Relaxed structures: InAlN2

In InAlN2, one Al atom in 9 (site 1 of 3) was replaced by Mg, Co or Ge. All runs used one cell of 36 atoms, in which the atoms and the lattice relaxed.

Mg substituting for Al (site 1 of 3) in InAlN2 (P3m1), 1 in 9, spin-polarized, relaxed in PBEsol (VASP):
{"group": "P31m", "cell": {"a": 5.755, "c": 16.337}, "sites": [["Al", "1a", 0, 0, 0.34], ["Al", "2b", "1/3", "2/3", 0.0049], ["Al", "2b", "1/3", "2/3", 0.3417], ["Al", "3c", 0, 0.3321, 0.4884], ["In", "1a", 0, 0, 0.6584], ["In", "2b", "1/3", "2/3", 0.6548], ["In", "3c", 0, 0.3358, 0.175], ["In", "3c", 0, 0.3382, 0.8419], ["Mg", "1a", 0, 0, 0.0051], ["N", "1a", 0, 0, 0.1301], ["N", "1a", 0, 0, 0.4559], ["N", "1a", 0, 0, 0.7893], ["N", "2b", "1/3", "2/3", 0.1219], ["N", "2b", "1/3", "2/3", 0.4574], ["N", "2b", "1/3", "2/3", 0.7845], ["N", "3c", 0, 0.3306, 0.6038], ["N", "3c", 0, 0.3356, 0.3098], ["N", "3c", 0, 0.3619, 0.9714]]}

Co substituting for Al (site 1 of 3) in InAlN2 (P3m1), 1 in 9, spin-polarized, relaxed in PBEsol (VASP):
{"group": "P31m", "cell": {"a": 5.744, "c": 16.29}, "sites": [["Al", "1a", 0, 0, 0.3409], ["Al", "2b", "1/3", "2/3", 0.0069], ["Al", "2b", "1/3", "2/3", 0.3409], ["Al", "3c", 0, 0.3331, 0.4899], ["Co", "1a", 0, 0, 0.0041], ["In", "1a", 0, 0, 0.6569], ["In", "2b", "1/3", "2/3", 0.6565], ["In", "3c", 0, 0.333, 0.1738], ["In", "3c", 0, 0.3336, 0.8408], ["N", "1a", 0, 0, 0.1195], ["N", "1a", 0, 0, 0.4563], ["N", "1a", 0, 0, 0.7882], ["N", "2b", "1/3", "2/3", 0.1223], ["N", "2b", "1/3", "2/3", 0.4563], ["N", "2b", "1/3", "2/3", 0.7876], ["N", "3c", 0, 0.333, 0.6045], ["N", "3c", 0, 0.3332, 0.3079], ["N", "3c", 0, 0.344, 0.9741]]}

Ge substituting for Al (site 1 of 3) in InAlN2 (P3m1), 1 in 9, relaxed in PBEsol (VASP):
{"group": "P31m", "cell": {"a": 5.742, "c": 16.437}, "sites": [["Al", "1a", 0, 0, 0.6582], ["Al", "2b", "1/3", "2/3", 0.6582], ["Al", "2b", "1/3", "2/3", 0.9913], ["Al", "3c", 0, 0.6666, 0.5101], ["Ge", "1a", 0, 0, 0.9917], ["In", "1a", 0, 0, 0.3449], ["In", "2b", "1/3", "2/3", 0.3445], ["In", "3c", 0, 0.6639, 0.824], ["In", "3c", 0, 0.6674, 0.1624], ["N", "1a", 0, 0, 0.2139], ["N", "1a", 0, 0, 0.544], ["N", "1a", 0, 0, 0.8782], ["N", "2b", "1/3", "2/3", 0.2133], ["N", "2b", "1/3", "2/3", 0.544], ["N", "2b", "1/3", "2/3", 0.8781], ["N", "3c", 0, 0.6664, 0.3966], ["N", "3c", 0, 0.6669, 0.6917], ["N", "3c", 0, 0.6705, 0.0253]]}
